Relaxed structures: AlGa3Sb4

One point defect at a time was put into AlGa3Sb4: Al vacancy; Li interstitial. The perfect cell has 32 atoms. Its lattice was held, and the atoms relaxed.

A neutral Al vacancy in AlGa3Sb4 (P-43m), 32-atom cell, relaxed in PBE (VASP):
{"group": "I-43m", "cell": {"a": 12.438}, "sites": [["Al", "6b", 0, 0, 0.5], ["Ga", "24g", 0.0051, 0.2447, 0.7553], ["Sb", "8c", 0.1085, 0.1085, 0.8915], ["Sb", "24g", 0.1262, 0.1262, 0.3731]]}
